Relaxed structures: TiN

In TiN, every Ti atom was replaced by V, Mn, Zr or Hf. Each began in the structure of TiN, and the atoms and the lattice relaxed within its symmetry.

TiN (P-62m), relaxed in WC (SIESTA):
{"group": "P-62m", "cell": {"a": 5.082, "c": 2.786}, "sites": [["N", "3f", 0, 0.3921, 0], ["Ti", "1a", 0, 0, 0], ["Ti", "2d", "1/3", "2/3", 0.5]]}

VN (P-62m), relaxed in r2SCAN (our DFT code):
{"group": "P-62m", "cell": {"a": 4.885, "c": 2.668}, "sites": [["N", "3f", 0, 0.3825, 0], ["V", "1a", 0, 0, 0], ["V", "2d", "1/3", "2/3", 0.5]]}

VN (P-62m), relaxed in LDA (VASP):
{"group": "P-62m", "cell": {"a": 4.829, "c": 2.632}, "sites": [["N", "3f", 0, 0.3846, 0], ["V", "1a", 0, 0, 0], ["V", "2d", "1/3", "2/3", 0.5]]}

VN (P-62m), relaxed in HSE06 (our DFT code):
{"group": "P-62m", "cell": {"a": 4.842, "c": 2.65}, "sites": [["N", "3f", 0, 0.3826, 0], ["V", "1a", 0, 0, 0], ["V", "2d", "1/3", "2/3", 0.5]]}

MnN (P-62m), spin-polarized, unstable to distortion according to a learned potential, relaxed in r2SCAN (our DFT code):
{"group": "P-62m", "cell": {"a": 4.932, "c": 2.707}, "sites": [["Mn", "1a", 0, 0, 0], ["Mn", "2d", "1/3", "2/3", 0.5], ["N", "3f", 0, 0.3694, 0]]}

MnN (P-62m), spin-polarized, unstable to distortion according to a learned potential, relaxed in PBEsol (our DFT code):
{"group": "P-62m", "cell": {"a": 4.827, "c": 2.622}, "sites": [["Mn", "1a", 0, 0, 0], ["Mn", "2d", "1/3", "2/3", 0.5], ["N", "3f", 0, 0.3734, 0]]}

MnN (P-62m), spin-polarized, unstable to distortion according to a learned potential, relaxed in LDA (VASP) (doubtful):
{"group": "P-62m", "cell": {"a": 4.767, "c": 2.493}, "sites": [["Mn", "1a", 0, 0, 0], ["Mn", "2d", "1/3", "2/3", 0.5], ["N", "3f", 0, 0.3726, 0]]}

MnN (P-62m), spin-polarized, unstable to distortion according to a learned potential, relaxed in HSE06 (our DFT code) (doubtful):
{"group": "P-62m", "cell": {"a": 5.125, "c": 2.856}, "sites": [["Mn", "1a", 0, 0, 0], ["Mn", "2d", "1/3", "2/3", 0.5], ["N", "3f", 0, 0.354, 0]]}

ZrN (P-62m), relaxed in HSE06 (our DFT code):
{"group": "P-62m", "cell": {"a": 5.435, "c": 3.053}, "sites": [["N", "3f", 0, 0.4045, 0], ["Zr", "1a", 0, 0, 0], ["Zr", "2d", "1/3", "2/3", 0.5]]}

HfN (P-62m), relaxed in r2SCAN (our DFT code):
{"group": "P-62m", "cell": {"a": 5.393, "c": 3.034}, "sites": [["Hf", "1a", 0, 0, 0], ["Hf", "2d", "1/3", "2/3", 0.5], ["N", "3f", 0, 0.4042, 0]]}

HfN (P-62m), relaxed in LDA (VASP):
{"group": "P-62m", "cell": {"a": 5.329, "c": 2.973}, "sites": [["Hf", "1a", 0, 0, 0], ["Hf", "2d", "1/3", "2/3", 0.5], ["N", "3f", 0, 0.4024, 0]]}

HfN (P-62m), relaxed in HSE06 (our DFT code):
{"group": "P-62m", "cell": {"a": 5.378, "c": 3.052}, "sites": [["Hf", "1a", 0, 0, 0], ["Hf", "2d", "1/3", "2/3", 0.5], ["N", "3f", 0, 0.4073, 0]]}

HfN (P-62m), relaxed in WC (SIESTA):
{"group": "P-62m", "cell": {"a": 5.379, "c": 3.009}, "sites": [["Hf", "1a", 0, 0, 0], ["Hf", "2d", "1/3", "2/3", 0.5], ["N", "3f", 0, 0.4028, 0]]}

VN (P-62m), held on the lattice of TiN, relaxed in r2SCAN (our DFT code):
{"group": "P-62m", "cell": {"a": 5.093, "c": 2.795}, "sites": [["N", "3f", 0, 0.3763, 0], ["V", "1a", 0, 0, 0], ["V", "2d", "1/3", "2/3", 0.5]]}

VN (P-62m), held on the lattice of TiN, relaxed in PBEsol (our DFT code):
{"group": "P-62m", "cell": {"a": 5.061, "c": 2.773}, "sites": [["N", "3f", 0, 0.3785, 0], ["V", "1a", 0, 0, 0], ["V", "2d", "1/3", "2/3", 0.5]]}

VN (P-62m), held on the lattice of TiN, relaxed in LDA (VASP):
{"group": "P-62m", "cell": {"a": 5.029, "c": 2.749}, "sites": [["N", "3f", 0, 0.3793, 0], ["V", "1a", 0, 0, 0], ["V", "2d", "1/3", "2/3", 0.5]]}

VN (P-62m), held on the lattice of TiN, relaxed in HSE06 (our DFT code):
{"group": "P-62m", "cell": {"a": 5.038, "c": 2.81}, "sites": [["N", "3f", 0, 0.3753, 0], ["V", "1a", 0, 0, 0], ["V", "2d", "1/3", "2/3", 0.5]]}
